Relaxed structures: ZrTa4C5

One point defect at a time was put into ZrTa4C5: C vacancy (next to 4 Ta and 2 Zr); Ta vacancy; O interstitial. The perfect cell has 30 atoms. Its lattice was held, and the atoms relaxed.

ZrTa4C5 (I4/m), relaxed in PBEsol (Quantum ESPRESSO):
{"group": "I4/m", "cell": {"a": 7.078, "c": 4.482}, "sites": [["C", "2a", 0, 0, 0], ["C", "8h", 0.1006, 0.6949, 0.5], ["Ta", "8h", 0.1007, 0.7003, 0], ["Zr", "2b", 0, 0, 0.5]]}

A neutral C vacancy (next to 4 Ta and 2 Zr) in ZrTa4C5 (I4/m), 30-atom cell, relaxed in PBEsol (Quantum ESPRESSO):
{"group": "I4/m", "cell": {"a": 7.078, "c": 13.446}, "sites": [["C", "4e", 0, 0, 0.3295], ["C", "8h", 0.103, 0.3065, 0.5], ["C", "16i", 0.1005, 0.3051, 0.1665], ["Ta", "8h", 0.1099, 0.3144, 0], ["Ta", "16i", 0.1021, 0.3008, 0.3325], ["Zr", "2b", 0, 0, 0.5], ["Zr", "4e", 0, 0, 0.1655]]}

A neutral Ta vacancy in ZrTa4C5 (I4/m), 30-atom cell, relaxed in PBEsol (Quantum ESPRESSO):
29
Lattice="0 7.0782 0 7.0782 0 0 3.5391 -3.5391 -6.7232" pbc="T T T"
C 10.613 -3.532 -6.72
Ta 5.639 -2.797 -6.692
C 7.783 -2.163 -6.716
Ta 9.925 -1.387 -6.695
Zr 7.051 -0.019 -6.707
C 9.24 0.719 -6.721
Ta 4.273 1.383 -6.698
C 6.365 2.154 -6.713
Ta 8.491 2.821 -6.655
Ta 7.692 -2.098 -4.482
C 2.761 -1.381 -4.482
C 7.166 0.021 -4.482
Ta 9.312 0.695 -4.482
C 4.261 1.415 -4.482
Ta 6.35 2.019 -4.482
C 8.467 2.826 -4.482
Zr 3.559 3.634 -4.482
C 5.72 4.197 -4.482
Zr 7.051 -0.019 -2.257
Ta 4.273 1.383 -2.266
C 6.365 2.154 -2.251
Ta 1.413 2.821 -2.309
Ta 5.639 4.281 -2.273
Ta 2.847 5.691 -2.269
C 4.901 -0.717 -2.16
C 2.161 0.719 -2.243
C 3.535 3.547 -2.245
C 7.783 4.915 -2.248
C 1.361 2.822 -0.081

A neutral O interstitial in ZrTa4C5 (I4/m), 30-atom cell, relaxed in PBEsol (Quantum ESPRESSO):
31
Lattice="0 7.0782 0 7.0782 0 0 3.5391 -3.5391 -6.7232" pbc="T T T"
Ta 5.638 -2.817 -6.72
C 7.78 -2.174 -6.706
Ta 9.875 -1.399 -6.691
C 4.896 -0.706 -6.704
C 9.247 0.723 -6.68
Ta 4.283 1.43 -6.701
C 6.38 2.179 -6.686
Ta 8.514 2.816 -6.691
Zr 7.06 -0.011 -6.627
Ta 7.834 -2.258 -4.446
C 2.722 -1.383 -4.446
Ta 4.824 -0.811 -4.446
C 6.831 -0.493 -4.446
O 7.435 0.721 -4.446
Ta 2.385 0.791 -4.446
C 4.351 1.415 -4.446
Ta 6.236 2.353 -4.446
C 8.514 2.798 -4.446
Zr 3.528 3.587 -4.446
C 5.645 4.306 -4.446
Zr 7.06 -0.011 -2.265
C 4.896 -0.706 -2.188
C 2.169 0.723 -2.212
Ta 4.283 1.43 -2.191
C 6.38 2.179 -2.206
Ta 1.436 2.817 -2.201
Ta 5.638 4.261 -2.172
C 7.78 4.904 -2.186
Ta 2.797 5.679 -2.201
C 3.528 3.541 -2.148
C 7.067 0.002 -0.02
